Relaxed structures: Y8PtGe3Te4

In Y8PtGe3Te4, one Y atom in 16 (next to 3 Ge and 3 Te) was replaced by La or Lu. All runs used one cell of 32 atoms, in which the atoms and the lattice relaxed.

La substituting for Y (next to 3 Ge and 3 Te) in Y8PtGe3Te4 (R-3m), 1 in 16, relaxed in r2SCAN:
{"group": "R3m", "cell": {"a": 8.486, "c": 42.919}, "sites": [["Ge", "9b", 0.0052, 0.5026, 0.5011], ["Ge", "9b", 0.1674, 0.3347, 0.333], ["La", "3a", 0, 0, 0.1287], ["Pt", "3a", 0, 0, 0.5001], ["Pt", "3a", 0, 0, 0], ["Te", "3a", 0, 0, 0.2501], ["Te", "3a", 0, 0, 0.7501], ["Te", "9b", 0.0009, 0.5005, 0.2504], ["Te", "9b", 0.1716, 0.3431, 0.082], ["Y", "3a", 0, 0, 0.3685], ["Y", "3a", 0, 0, 0.63], ["Y", "3a", 0, 0, 0.8715], ["Y", "9b", 0, 0.5, 0.6304], ["Y", "9b", 0.0005, 0.5003, 0.3694], ["Y", "9b", 0.167, 0.3341, 0.4642], ["Y", "9b", 0.1673, 0.3346, 0.2033]]}

La substituting for Y (next to 3 Ge and 3 Te) in Y8PtGe3Te4 (R-3m), 1 in 16, relaxed in PBEsol:
{"group": "R3m", "cell": {"a": 8.365, "c": 42.26}, "sites": [["Ge", "9b", 0.0017, 0.5008, 0.0004], ["Ge", "9b", 0.1693, 0.3386, 0.8323], ["La", "3a", 0, 0, 0.8719], ["Pt", "3a", 0, 0, 0.0001], ["Pt", "3a", 0, 0, 0.4999], ["Te", "3a", 0, 0, 0.25], ["Te", "3a", 0, 0, 0.7499], ["Te", "9b", 0.0103, 0.5052, 0.2513], ["Te", "9b", 0.1672, 0.3344, 0.0829], ["Y", "3a", 0, 0, 0.1278], ["Y", "3a", 0, 0, 0.3706], ["Y", "3a", 0, 0, 0.6311], ["Y", "9b", 0.0006, 0.5003, 0.8696], ["Y", "9b", 0.0015, 0.5007, 0.1296], ["Y", "9b", 0.1667, 0.3334, 0.9635], ["Y", "9b", 0.1668, 0.3336, 0.7034]]}

Lu substituting for Y (next to 3 Ge and 3 Te) in Y8PtGe3Te4 (R-3m), 1 in 16, relaxed in r2SCAN:
{"group": "R3m", "cell": {"a": 8.442, "c": 42.69}, "sites": [["Ge", "9b", 0.0006, 0.5003, 0.0001], ["Ge", "9b", 0.1678, 0.3356, 0.8329], ["Lu", "3a", 0, 0, 0.1309], ["Pt", "3a", 0, 0, 0], ["Pt", "3a", 0, 0, 0.4999], ["Te", "3a", 0, 0, 0.25], ["Te", "3a", 0, 0, 0.75], ["Te", "9b", 0.0043, 0.5022, 0.7505], ["Te", "9b", 0.1669, 0.3337, 0.5832], ["Y", "3a", 0, 0, 0.3704], ["Y", "3a", 0, 0, 0.6301], ["Y", "3a", 0, 0, 0.8693], ["Y", "9b", 0, 0.5, 0.6304], ["Y", "9b", 0.0002, 0.5001, 0.8695], ["Y", "9b", 0.0004, 0.5002, 0.1302], ["Y", "9b", 0.1668, 0.3335, 0.703]]}

Lu substituting for Y (next to 3 Ge and 3 Te) in Y8PtGe3Te4 (R-3m), 1 in 16, relaxed in PBEsol:
{"group": "R3m", "cell": {"a": 8.325, "c": 42.042}, "sites": [["Ge", "9b", 0.0022, 0.5011, 0.5005], ["Ge", "9b", 0.167, 0.334, 0.3332], ["Lu", "3a", 0, 0, 0.8697], ["Pt", "3a", 0, 0, 0.5], ["Pt", "3a", 0, 0, 0], ["Te", "3a", 0, 0, 0.25], ["Te", "3a", 0, 0, 0.75], ["Te", "9b", 0.0004, 0.5002, 0.7501], ["Te", "9b", 0.169, 0.338, 0.5828], ["Y", "3a", 0, 0, 0.1301], ["Y", "3a", 0, 0, 0.3705], ["Y", "3a", 0, 0, 0.6289], ["Y", "9b", 0.0001, 0.5001, 0.6299], ["Y", "9b", 0.1667, 0.3334, 0.4634], ["Y", "9b", 0.1668, 0.3335, 0.7034], ["Y", "9b", 0.1669, 0.3338, 0.2035]]}
